Relaxed structures: HfZrSn2S4Se4

One point defect at a time was put into HfZrSn2S4Se4: Se vacancy (site 3 of 4); O interstitial. The perfect cell has 36 atoms. Its lattice was held, and the atoms relaxed.

HfZrSn2S4Se4 (P3m1), relaxed in rev-vdW-DF2 (VASP):
{"group": "P3m1", "cell": {"a": 3.742, "c": 24.267}, "sites": [["Hf", "1b", "1/3", "2/3", 0.063], ["S", "1a", 0, 0, 0.0056], ["S", "1a", 0, 0, 0.5049], ["S", "1c", "2/3", "1/3", 0.1204], ["S", "1c", "2/3", "1/3", 0.6218], ["Se", "1a", 0, 0, 0.2445], ["Se", "1a", 0, 0, 0.7443], ["Se", "1b", "1/3", "2/3", 0.3794], ["Se", "1b", "1/3", "2/3", 0.8791], ["Sn", "1c", "2/3", "1/3", 0.312], ["Sn", "1c", "2/3", "1/3", 0.8117], ["Zr", "1b", "1/3", "2/3", 0.5633]]}

A neutral Se vacancy (site 3 of 4) in HfZrSn2S4Se4 (P3m1), 36-atom cell, relaxed in rev-vdW-DF2 (VASP):
35
Lattice="5.6131 -3.2407 0 -5.6131 -3.2407 0 0 0 -24.2674" pbc="T T T"
Se 3.801 -2.289 -21.414
Se -0.082 -2.046 -21.414
Se -3.574 -2.063 -21.05
Sn -0.093 -4.17 -19.922
Sn 1.955 -1.236 -19.922
Sn -1.752 -1.012 -19.132
Se -1.978 -3.686 -18.023
Se 1.432 -3.111 -18.023
S -0.054 -4.356 -15.116
S -1.92 -1.109 -15.141
S 1.814 -1.11 -15.116
Zr -3.799 -2.193 -13.709
Zr -0.055 -2.193 -13.699
Zr 3.687 -2.192 -13.699
S -1.926 -3.268 -12.286
S 1.82 -3.275 -12.286
S -0.055 -0.032 -12.284
Se -1.856 -5.392 -9.227
Se -3.727 -2.152 -9.227
Se 0.015 -2.152 -9.227
Sn -3.725 -4.311 -7.59
Sn 0.017 -4.311 -7.59
Sn -1.854 -1.071 -7.59
Se -5.595 -3.23 -5.953
Se -1.853 -3.23 -5.953
Se 1.889 -3.23 -5.953
S -3.673 -4.281 -2.929
S 0.069 -4.282 -2.929
S -1.8 -1.039 -2.93
Hf -1.802 -5.36 -1.538
Hf -3.67 -2.119 -1.529
Hf 0.07 -2.122 -1.538
S -5.54 -3.199 -0.141
S -1.802 -3.2 -0.143
S 1.94 -3.202 -0.143

A neutral O interstitial in HfZrSn2S4Se4 (P3m1), 36-atom cell, relaxed in rev-vdW-DF2 (VASP):
37
Lattice="5.6131 -3.2407 0 -5.6131 -3.2407 0 0 0 -24.2674" pbc="T T T"
S -1.262 -3.29 -24.096
Se -1.751 -5.378 -21.323
Se -3.59 -2.133 -21.341
Se 0.158 -2.091 -21.315
Sn -3.601 -4.277 -19.67
Sn 0.142 -4.281 -19.721
Sn -1.738 -1.039 -19.684
Se -5.481 -3.181 -18.057
Se -1.72 -3.203 -18.06
Se 1.995 -3.213 -18.053
S -3.7 -4.302 -15.118
S 0.042 -4.302 -15.115
S -1.829 -1.062 -15.117
Zr -1.826 -5.382 -13.697
Zr -3.697 -2.142 -13.697
Zr 0.045 -2.142 -13.697
S -5.573 -3.222 -12.281
S -1.831 -3.222 -12.28
S 1.911 -3.222 -12.281
Se 1.721 -5.37 -9.268
Se -0.136 -2.124 -9.266
Se 3.595 -2.115 -9.265
Sn -0.149 -4.283 -7.629
Sn 3.591 -4.283 -7.645
Sn 1.721 -1.042 -7.62
Se -2.021 -3.192 -5.996
Se 1.724 -3.212 -5.996
Se 5.45 -3.204 -5.996
S 1.722 -1.048 -3.083
S -0.304 -4.297 -3.012
S 3.497 -4.268 -2.886
Hf -0.122 -2.041 -1.784
Hf 1.567 -5.345 -1.64
Hf -2.09 -5.209 -1.384
O -2.859 -3.439 -0.508
S 1.645 -3.253 -0.193
S 5.403 -3.256 -0.235
